Relaxed structures: Ti2Pt2Se5Te3

In Ti2Pt2Se5Te3, every Ti atom was replaced by V, Zr or Nb. Each began in the structure of Ti2Pt2Se5Te3, and the atoms and the lattice relaxed within its symmetry.

V2Pt2Se5Te3 (P3m1), spin-polarized, unstable to distortion according to a learned potential, relaxed in rev-vdW-DF2 (VASP):
{"group": "P3m1", "cell": {"a": 3.78, "c": 21.845}, "sites": [["Pt", "1a", 0, 0, 0.5033], ["Pt", "1a", 0, 0, 0.7475], ["Se", "1b", "1/3", "2/3", 0.0631], ["Se", "1b", "1/3", "2/3", 0.3183], ["Se", "1b", "1/3", "2/3", 0.5644], ["Se", "1b", "1/3", "2/3", 0.809], ["Se", "1c", "2/3", "1/3", 0.1932], ["Te", "1c", "2/3", "1/3", 0.4348], ["Te", "1c", "2/3", "1/3", 0.6797], ["Te", "1c", "2/3", "1/3", 0.9275], ["V", "1a", 0, 0, 0.0056], ["V", "1a", 0, 0, 0.2538]]}

Nb2Pt2Se5Te3 (P3m1), relaxed in rev-vdW-DF2 (VASP):
{"group": "P3m1", "cell": {"a": 3.737, "c": 23.34}, "sites": [["Nb", "1a", 0, 0, 0.0009], ["Nb", "1a", 0, 0, 0.2538], ["Pt", "1a", 0, 0, 0.5112], ["Pt", "1a", 0, 0, 0.7431], ["Se", "1b", "1/3", "2/3", 0.0662], ["Se", "1b", "1/3", "2/3", 0.3207], ["Se", "1b", "1/3", "2/3", 0.5692], ["Se", "1b", "1/3", "2/3", 0.8017], ["Se", "1c", "2/3", "1/3", 0.1873], ["Te", "1c", "2/3", "1/3", 0.4454], ["Te", "1c", "2/3", "1/3", 0.6786], ["Te", "1c", "2/3", "1/3", 0.922]]}

Nb2Pt2Se5Te3 (P3m1), held on the lattice of Ti2Pt2Se5Te3, relaxed in rev-vdW-DF2 (VASP):
{"group": "P3m1", "cell": {"a": 3.788, "c": 22.521}, "sites": [["Nb", "1a", 0, 0, 0.0001], ["Nb", "1a", 0, 0, 0.2551], ["Pt", "1a", 0, 0, 0.5107], ["Pt", "1a", 0, 0, 0.7432], ["Se", "1b", "1/3", "2/3", 0.0663], ["Se", "1b", "1/3", "2/3", 0.3234], ["Se", "1b", "1/3", "2/3", 0.5695], ["Se", "1b", "1/3", "2/3", 0.8024], ["Se", "1c", "2/3", "1/3", 0.1875], ["Te", "1c", "2/3", "1/3", 0.4445], ["Te", "1c", "2/3", "1/3", 0.678], ["Te", "1c", "2/3", "1/3", 0.9195]]}
